Relaxed structures: ScGa3

In ScGa3, every Ga atom was replaced by Al, Si, In or Ir. Each began in the structure of ScGa3, and the atoms and the lattice relaxed within its symmetry.

ScGa3 (Pm-3m), relaxed in optB86b-vdW (VASP):
{"group": "Pm-3m", "cell": {"a": 4.083}, "sites": [["Ga", "3c", 0, 0.5, 0.5], ["Sc", "1a", 0, 0, 0]]}

ScAl3 (Pm-3m), relaxed in optB86b-vdW (VASP):
{"group": "Pm-3m", "cell": {"a": 4.091}, "sites": [["Al", "3c", 0, 0.5, 0.5], ["Sc", "1a", 0, 0, 0]]}

ScSi3 (Pm-3m), unstable to distortion according to a learned potential, relaxed in PBE (Quantum ESPRESSO):
{"group": "Pm-3m", "cell": {"a": 3.966}, "sites": [["Sc", "1a", 0, 0, 0], ["Si", "3c", 0, 0.5, 0.5]]}

ScSi3 (Pm-3m), unstable to distortion according to a learned potential, relaxed in optB86b-vdW (VASP):
{"group": "Pm-3m", "cell": {"a": 3.963}, "sites": [["Sc", "1a", 0, 0, 0], ["Si", "3c", 0, 0.5, 0.5]]}

ScSi3 (Pm-3m), unstable to distortion according to a learned potential, relaxed in LDA (SIESTA):
{"group": "Pm-3m", "cell": {"a": 3.897}, "sites": [["Sc", "1a", 0, 0, 0], ["Si", "3c", 0, 0.5, 0.5]]}

ScIn3 (Pm-3m), relaxed in optB86b-vdW (VASP):
{"group": "Pm-3m", "cell": {"a": 4.492}, "sites": [["In", "3c", 0, 0.5, 0.5], ["Sc", "1a", 0, 0, 0]]}

ScIr3 (Pm-3m), relaxed in optB86b-vdW (VASP):
{"group": "Pm-3m", "cell": {"a": 3.925}, "sites": [["Ir", "3c", 0, 0.5, 0.5], ["Sc", "1a", 0, 0, 0]]}

ScSi3 (Pm-3m), held on the lattice of ScGa3, relaxed in PBE (Quantum ESPRESSO):
{"group": "Pm-3m", "cell": {"a": 4.126}, "sites": [["Sc", "1a", 0, 0, 0], ["Si", "3c", 0, 0.5, 0.5]]}

ScSi3 (Pm-3m), held on the lattice of ScGa3, relaxed in optB86b-vdW (VASP):
{"group": "Pm-3m", "cell": {"a": 4.083}, "sites": [["Sc", "1a", 0, 0, 0], ["Si", "3c", 0, 0.5, 0.5]]}

ScSi3 (Pm-3m), held on the lattice of ScGa3, relaxed in LDA (SIESTA):
{"group": "Pm-3m", "cell": {"a": 4.009}, "sites": [["Sc", "1a", 0, 0, 0], ["Si", "3c", 0, 0.5, 0.5]]}
